Relaxed structures: Ga3AlAs3Sb

In Ga3AlAs3Sb, a fraction x of the Al atoms was replaced by In. Every composition used one cell of 16 atoms with 2 of these sites, and the atoms and the lattice relaxed.

Ga3AlAs3Sb (Cm), relaxed in r2SCAN (VASP):
{"group": "Cm", "cell": {"a": 7.086, "b": 4.095, "c": 13.604, "beta": 100.04}, "sites": [["Al", "2a", 0.2541, 0, 0.762], ["As", "2a", 0.1876, 0.5, 0.0627], ["As", "2a", 0.4348, 0, 0.305], ["As", "2a", 0.4399, 0.5, 0.8197], ["Ga", "2a", 0.0013, 0, 0.0039], ["Ga", "2a", 0.2486, 0.5, 0.2464], ["Ga", "2a", 0.4959, 0, 0.4876], ["Sb", "2a", 0.1876, 0, 0.5628]]}

Ga3AlAs3Sb (Cm), relaxed in PBEsol (VASP):
{"group": "Cm", "cell": {"a": 7.077, "b": 4.09, "c": 13.597, "beta": 100.03}, "sites": [["Al", "2a", 0.2541, 0, 0.762], ["As", "2a", 0.188, 0.5, 0.0629], ["As", "2a", 0.4346, 0, 0.3047], ["As", "2a", 0.4401, 0.5, 0.8201], ["Ga", "2a", 0.0018, 0, 0.0043], ["Ga", "2a", 0.2486, 0.5, 0.2464], ["Ga", "2a", 0.4954, 0, 0.4869], ["Sb", "2a", 0.1873, 0, 0.5628]]}

Ga3AlAs3Sb (Cm), relaxed in GAM (VASP):
{"group": "Cm", "cell": {"a": 7.274, "b": 4.204, "c": 13.958, "beta": 100.04}, "sites": [["Al", "2a", 0.2461, 0.5, 0.2389], ["As", "2a", 0.0605, 0, 0.1821], ["As", "2a", 0.0649, 0.5, 0.6939], ["As", "2a", 0.3122, 0, 0.9375], ["Ga", "2a", 0.0037, 0.5, 0.5108], ["Ga", "2a", 0.2513, 0, 0.7535], ["Ga", "2a", 0.4987, 0.5, 0.997], ["Sb", "2a", 0.3125, 0.5, 0.4363]]}

Ga6AlInAs6Sb2 (Pm), relaxed in PBEsol (VASP):
{"group": "Pm", "cell": {"a": 7.144, "b": 4.121, "c": 13.712, "beta": 100.01}, "sites": [["Al", "1b", 0.2455, 0.5, 0.2369], ["As", "1a", 0.0713, 0, 0.1763], ["As", "1a", 0.3113, 0, 0.935], ["As", "1a", 0.5638, 0, 0.696], ["As", "1b", 0.067, 0.5, 0.6972], ["As", "1b", 0.5447, 0.5, 0.1731], ["As", "1b", 0.8119, 0.5, 0.9364], ["Ga", "1a", 0.2514, 0, 0.7539], ["Ga", "1a", 0.5012, 0, 0.5146], ["Ga", "1a", 0.9991, 0, 0.9936], ["Ga", "1b", 0.0105, 0.5, 0.5165], ["Ga", "1b", 0.4956, 0.5, 0.9918], ["Ga", "1b", 0.7511, 0.5, 0.7533], ["In", "1a", 0.7476, 0, 0.2414], ["Sb", "1a", 0.8155, 0, 0.4476], ["Sb", "1b", 0.3125, 0.5, 0.4363]]}

Ga6AlInAs6Sb2 (Pm), relaxed in GAM (VASP):
{"group": "Pm", "cell": {"a": 7.36, "b": 4.245, "c": 14.097, "beta": 99.99}, "sites": [["Al", "1b", 0.247, 0.5, 0.2375], ["As", "1a", 0.0738, 0, 0.1787], ["As", "1a", 0.311, 0, 0.9344], ["As", "1a", 0.5632, 0, 0.695], ["As", "1b", 0.0664, 0.5, 0.6959], ["As", "1b", 0.5434, 0.5, 0.1743], ["As", "1b", 0.8123, 0.5, 0.9371], ["Ga", "1a", 0.0005, 0, 0.9955], ["Ga", "1a", 0.2508, 0, 0.7534], ["Ga", "1a", 0.5015, 0, 0.5132], ["Ga", "1b", 0.0095, 0.5, 0.515], ["Ga", "1b", 0.4952, 0.5, 0.9925], ["Ga", "1b", 0.7508, 0.5, 0.7535], ["In", "1a", 0.7465, 0, 0.2409], ["Sb", "1a", 0.8156, 0, 0.4473], ["Sb", "1b", 0.3124, 0.5, 0.436]]}

Ga3InAs3Sb (Cm), relaxed in r2SCAN (VASP):
{"group": "Cm", "cell": {"a": 7.219, "b": 4.174, "c": 13.862, "beta": 100.05}, "sites": [["As", "2a", 0.1885, 0.5, 0.066], ["As", "2a", 0.4337, 0, 0.3022], ["As", "2a", 0.4436, 0.5, 0.8309], ["Ga", "2a", 0.0034, 0, 0.0104], ["Ga", "2a", 0.2483, 0.5, 0.2463], ["Ga", "2a", 0.4945, 0, 0.4817], ["In", "2a", 0.2534, 0, 0.7597], ["Sb", "2a", 0.1846, 0, 0.5529]]}

Ga3InAs3Sb (Cm), relaxed in PBEsol (VASP):
{"group": "Cm", "cell": {"a": 7.203, "b": 4.163, "c": 13.831, "beta": 100.05}, "sites": [["As", "2a", 0.1888, 0.5, 0.0659], ["As", "2a", 0.4339, 0, 0.3021], ["As", "2a", 0.4434, 0.5, 0.8307], ["Ga", "2a", 0.0037, 0, 0.0106], ["Ga", "2a", 0.2488, 0.5, 0.2465], ["Ga", "2a", 0.494, 0, 0.4818], ["In", "2a", 0.253, 0, 0.7594], ["Sb", "2a", 0.1844, 0, 0.5532]]}
